Relaxed structures: GaAl7

In GaAl7, every Ga atom was replaced by Si, Zn, In or Sn. Each began in the structure of GaAl7, and the atoms and the lattice relaxed within its symmetry.

GaAl7 (P4/mmm), relaxed in PBEsol:
{"group": "P4/mmm", "cell": {"a": 5.755, "c": 3.931}, "sites": [["Al", "1a", 0, 0, 0], ["Al", "2f", 0, 0.5, 0], ["Al", "4k", 0.2495, 0.2495, 0.5], ["Ga", "1c", 0.5, 0.5, 0]]}

SiAl7 (P4/mmm), relaxed in PBEsol:
{"group": "P4/mmm", "cell": {"a": 5.709, "c": 3.897}, "sites": [["Al", "1a", 0, 0, 0], ["Al", "2f", 0, 0.5, 0], ["Al", "4k", 0.2522, 0.2522, 0.5], ["Si", "1c", 0.5, 0.5, 0]]}

InAl7 (P4/mmm), relaxed in PBEsol:
{"group": "P4/mmm", "cell": {"a": 5.888, "c": 4.01}, "sites": [["Al", "1a", 0, 0, 0], ["Al", "2f", 0, 0.5, 0], ["Al", "4k", 0.2396, 0.2396, 0.5], ["In", "1c", 0.5, 0.5, 0]]}

SnAl7 (P4/mmm), held on the lattice of GaAl7, relaxed in PBEsol:
{"group": "P4/mmm", "cell": {"a": 5.753, "c": 3.933}, "sites": [["Al", "1a", 0, 0, 0], ["Al", "2f", 0, 0.5, 0], ["Al", "4k", 0.2382, 0.2382, 0.5], ["Sn", "1c", 0.5, 0.5, 0]]}
